Relaxed structures: NaLuRhSb

The Na and Rh atoms of NaLuRhSb were arranged in different patterns on the sites that they share. All patterns used one cell of 16 atoms with 8 of these sites, and the atoms and the lattice relaxed.

NaLuRhSb (F-43m), relaxed in r2SCAN:
{"group": "F-43m", "cell": {"a": 6.715}, "sites": [["Lu", "4c", 0.25, 0.25, 0.25], ["Na", "4a", 0, 0, 0], ["Rh", "4b", 0, 0, 0.5], ["Sb", "4d", 0.25, 0.25, 0.75]]}

NaLuRhSb (F-43m), relaxed in PBEsol:
{"group": "F-43m", "cell": {"a": 6.672}, "sites": [["Lu", "4d", 0.25, 0.25, 0.75], ["Na", "4b", 0, 0, 0.5], ["Rh", "4a", 0, 0, 0], ["Sb", "4c", 0.25, 0.25, 0.25]]}

NaLuRhSb (P-42m), unstable to distortion according to a learned potential, relaxed in PBEsol:
{"group": "P-42m", "cell": {"a": 6.162, "c": 8.513}, "sites": [["Lu", "4n", 0.2602, 0.2602, 0.7893], ["Na", "1a", 0, 0, 0], ["Na", "1b", 0.5, 0.5, 0.5], ["Na", "2f", 0, 0.5, 0.5], ["Rh", "1c", 0, 0, 0.5], ["Rh", "1d", 0.5, 0.5, 0], ["Rh", "2e", 0, 0.5, 0], ["Sb", "4n", 0.2458, 0.2458, 0.2371]]}

NaLuRhSb (P4222), unstable to distortion according to a learned potential, relaxed in PBEsol:
{"group": "P4_222", "cell": {"a": 7.287, "c": 6.142}, "sites": [["Lu", "4o", 0.2824, 0.2824, 0.75], ["Na", "2a", 0, 0, 0], ["Na", "2c", 0, 0.5, 0], ["Rh", "2b", 0.5, 0.5, 0], ["Rh", "2d", 0, 0.5, 0.5], ["Sb", "4n", 0.2611, 0.2611, 0.25]]}

NaLuRhSb (P-43m), unstable to distortion according to a learned potential, relaxed in PBEsol:
{"group": "P-43m", "cell": {"a": 6.874}, "sites": [["Lu", "4e", 0.2205, 0.2205, 0.2205], ["Na", "1b", 0.5, 0.5, 0.5], ["Na", "3c", 0, 0.5, 0.5], ["Rh", "1a", 0, 0, 0], ["Rh", "3d", 0, 0, 0.5], ["Sb", "4e", 0.2425, 0.2425, 0.7575]]}
